Crystal record: V3PtRh4 (Amm2)

This crystal was built from V3Rh5 (Amm2) by replacing 20% of the Rh by Pt in an ordered pattern.

Structure relaxed by r2SCAN in the program VASP. Also run on that structure: BEEF-vdW (VASP). Relaxed separately: the machine-learned potential MACE-MPA-0.

Computing times, on virtual CPUs of a shared Intel Xeon server
Method | k-points | One run
r2SCAN (VASP) | 9×9×9 | 2.9 min on 6 CPUs
BEEF-vdW (VASP) | 9×9×9 | 4.1 min on 2 CPUs
MACE-MPA-0 | n/a | under 1 s on 1 CPU
One run is the wall time to compute the 8-atom cell from scratch, at fixed geometry with those k-points, plus any analysis of its bands, orbitals and charges, which differs between methods.

BEEF-vdW is a GGA with nonlocal correlation for dispersion forces, fitted with surface chemistry in mind. The density of states is a broadened average over interpolated bands, and can be 20% or more from the value at the Fermi level itself.

data_V3PtRh4
_symmetry_space_group_name_H-M 'Amm2'
_symmetry_Int_Tables_number 38
_cell_length_a 4.321
_cell_length_b 5.441
_cell_length_c 9.282
_cell_angle_alpha 90
_cell_angle_beta 90
_cell_angle_gamma 90
loop_
_atom_site_label
_atom_site_fract_x
_atom_site_fract_y
_atom_site_fract_z
V1 0 0 0.0015
V2 0 0 0.5032
V3 0.5 0 0.3282
Pt1 0.5 0 0.8326
Rh1 0 0.2468 0.2571
Rh2 0.5 0.2505 0.0784

Method | Formation energy (eV/atom) | Volume per atom (Å³) | Bulk modulus (GPa) | Density of states within 0.4 eV of E_F (states/eV per atom)
r2SCAN | −0.422 | 13.64 | n/a | 0.98
MACE-MPA-0 | −0.396 | 14.00 | 220 | n/a
BEEF-vdW | n/a | n/a | n/a | 1.07

It has no band gap in r2SCAN, and the states at the Fermi level are mainly V d and Rh d.

At 0 K, MACE-MPA-0 finds no imaginary vibration in a supercell of 64 atoms.